Relaxed structures: InAlN2

A uniaxial stress strained InAlN2 along [001]. Positive strain is tensile. Indices refer to the conventional cell of the ordered crystal (I-42d). The atoms and the rest of the lattice relaxed, so that the only stress is the imposed one.

InAlN2 (I-42d), relaxed in AM05 (VASP):
{"group": "I-42d", "cell": {"a": 4.699, "c": 9.208}, "sites": [["Al", "4b", 0, 0, 0.5], ["In", "4a", 0, 0, 0], ["N", "8d", 0.2028, 0.75, 0.625]]}

InAlN2 (I-42d), relaxed in BEEF-vdW (VASP):
{"group": "I-42d", "cell": {"a": 4.76, "c": 9.284}, "sites": [["Al", "4b", 0, 0, 0.5], ["In", "4a", 0, 0, 0], ["N", "8d", 0.1992, 0.75, 0.625]]}

InAlN2 (I-42d), relaxed in vdW-DF-cx (SIESTA):
{"group": "I-42d", "cell": {"a": 4.734, "c": 9.25}, "sites": [["Al", "4b", 0, 0, 0.5], ["In", "4a", 0, 0, 0], ["N", "8d", 0.2013, 0.75, 0.625]]}

InAlN2 (I-42d), -0.5% uniaxial strain along [001], relaxed in r2SCAN (VASP):
{"group": "I-42d", "cell": {"a": 4.717, "c": 9.137}, "sites": [["Al", "4b", 0, 0, 0.5], ["In", "4a", 0, 0, 0], ["N", "8d", 0.2009, 0.75, 0.625]]}

InAlN2 (I-42d), -0.5% uniaxial strain along [001], relaxed in PBEsol (Quantum ESPRESSO):
{"group": "I-42d", "cell": {"a": 4.704, "c": 9.155}, "sites": [["Al", "4b", 0, 0, 0.5], ["In", "4a", 0, 0, 0], ["N", "8d", 0.2035, 0.75, 0.625]]}

InAlN2 (I-42d), -0.5% uniaxial strain along [001], relaxed in AM05 (VASP):
{"group": "I-42d", "cell": {"a": 4.708, "c": 9.161}, "sites": [["Al", "4b", 0, 0, 0.5], ["In", "4a", 0, 0, 0], ["N", "8d", 0.2028, 0.75, 0.625]]}

InAlN2 (I-42d), -0.5% uniaxial strain along [001], relaxed in BEEF-vdW (VASP):
{"group": "I-42d", "cell": {"a": 4.769, "c": 9.238}, "sites": [["Al", "4b", 0, 0, 0.5], ["In", "4a", 0, 0, 0], ["N", "8d", 0.1993, 0.75, 0.625]]}

InAlN2 (I-42d), -0.5% uniaxial strain along [001], relaxed in vdW-DF-cx (SIESTA):
{"group": "I-42d", "cell": {"a": 4.743, "c": 9.203}, "sites": [["Al", "4b", 0, 0, 0.5], ["In", "4a", 0, 0, 0], ["N", "8d", 0.2013, 0.75, 0.625]]}

InAlN2 (I-42d), -1% uniaxial strain along [001], relaxed in r2SCAN (VASP):
{"group": "I-42d", "cell": {"a": 4.726, "c": 9.091}, "sites": [["Al", "4b", 0, 0, 0.5], ["In", "4a", 0, 0, 0], ["N", "8d", 0.201, 0.75, 0.625]]}

InAlN2 (I-42d), -1% uniaxial strain along [001], relaxed in PBEsol (Quantum ESPRESSO):
{"group": "I-42d", "cell": {"a": 4.713, "c": 9.109}, "sites": [["Al", "4b", 0, 0, 0.5], ["In", "4a", 0, 0, 0], ["N", "8d", 0.2036, 0.75, 0.625]]}

InAlN2 (I-42d), -1% uniaxial strain along [001], relaxed in AM05 (VASP):
{"group": "I-42d", "cell": {"a": 4.717, "c": 9.115}, "sites": [["Al", "4b", 0, 0, 0.5], ["In", "4a", 0, 0, 0], ["N", "8d", 0.2029, 0.75, 0.625]]}

InAlN2 (I-42d), -1% uniaxial strain along [001], relaxed in BEEF-vdW (VASP):
{"group": "I-42d", "cell": {"a": 4.777, "c": 9.192}, "sites": [["Al", "4b", 0, 0, 0.5], ["In", "4a", 0, 0, 0], ["N", "8d", 0.1993, 0.75, 0.625]]}

InAlN2 (I-42d), -1% uniaxial strain along [001], relaxed in vdW-DF-cx (SIESTA):
{"group": "I-42d", "cell": {"a": 4.752, "c": 9.157}, "sites": [["Al", "4b", 0, 0, 0.5], ["In", "4a", 0, 0, 0], ["N", "8d", 0.2014, 0.75, 0.625]]}

InAlN2 (I-42d), -1.5% uniaxial strain along [001], relaxed in r2SCAN (VASP):
{"group": "I-42d", "cell": {"a": 4.735, "c": 9.045}, "sites": [["Al", "4b", 0, 0, 0.5], ["In", "4a", 0, 0, 0], ["N", "8d", 0.201, 0.75, 0.625]]}

InAlN2 (I-42d), -1.5% uniaxial strain along [001], relaxed in PBEsol (Quantum ESPRESSO):
{"group": "I-42d", "cell": {"a": 4.722, "c": 9.063}, "sites": [["Al", "4b", 0, 0, 0.5], ["In", "4a", 0, 0, 0], ["N", "8d", 0.2037, 0.75, 0.625]]}

InAlN2 (I-42d), -1.5% uniaxial strain along [001], relaxed in AM05 (VASP):
{"group": "I-42d", "cell": {"a": 4.726, "c": 9.069}, "sites": [["Al", "4b", 0, 0, 0.5], ["In", "4a", 0, 0, 0], ["N", "8d", 0.203, 0.75, 0.625]]}

InAlN2 (I-42d), -1.5% uniaxial strain along [001], relaxed in BEEF-vdW (VASP):
{"group": "I-42d", "cell": {"a": 4.786, "c": 9.145}, "sites": [["Al", "4b", 0, 0, 0.5], ["In", "4a", 0, 0, 0], ["N", "8d", 0.1994, 0.75, 0.625]]}

InAlN2 (I-42d), -1.5% uniaxial strain along [001], relaxed in vdW-DF-cx (SIESTA):
{"group": "I-42d", "cell": {"a": 4.761, "c": 9.11}, "sites": [["Al", "4b", 0, 0, 0.5], ["In", "4a", 0, 0, 0], ["N", "8d", 0.2015, 0.75, 0.625]]}

InAlN2 (I-42d), -1.5% uniaxial strain along [001], other dimensions held, relaxed in r2SCAN (VASP):
{"group": "I-42d", "cell": {"a": 4.709, "c": 9.045}, "sites": [["Al", "4b", 0, 0, 0.5], ["In", "4a", 0, 0, 0], ["N", "8d", 0.2009, 0.75, 0.625]]}

InAlN2 (I-42d), -1.5% uniaxial strain along [001], other dimensions held, relaxed in PBEsol (Quantum ESPRESSO):
{"group": "I-42d", "cell": {"a": 4.695, "c": 9.063}, "sites": [["Al", "4b", 0, 0, 0.5], ["In", "4a", 0, 0, 0], ["N", "8d", 0.2035, 0.75, 0.625]]}

InAlN2 (I-42d), -1.5% uniaxial strain along [001], other dimensions held, relaxed in AM05 (VASP):
{"group": "I-42d", "cell": {"a": 4.7, "c": 9.069}, "sites": [["Al", "4b", 0, 0, 0.5], ["In", "4a", 0, 0, 0], ["N", "8d", 0.2028, 0.75, 0.625]]}

InAlN2 (I-42d), -1.5% uniaxial strain along [001], other dimensions held, relaxed in BEEF-vdW (VASP):
{"group": "I-42d", "cell": {"a": 4.76, "c": 9.145}, "sites": [["Al", "4b", 0, 0, 0.5], ["In", "4a", 0, 0, 0], ["N", "8d", 0.1993, 0.75, 0.625]]}

InAlN2 (I-42d), -1.5% uniaxial strain along [001], other dimensions held, relaxed in vdW-DF-cx (SIESTA):
{"group": "I-42d", "cell": {"a": 4.734, "c": 9.11}, "sites": [["Al", "4b", 0, 0, 0.5], ["In", "4a", 0, 0, 0], ["N", "8d", 0.2013, 0.75, 0.625]]}
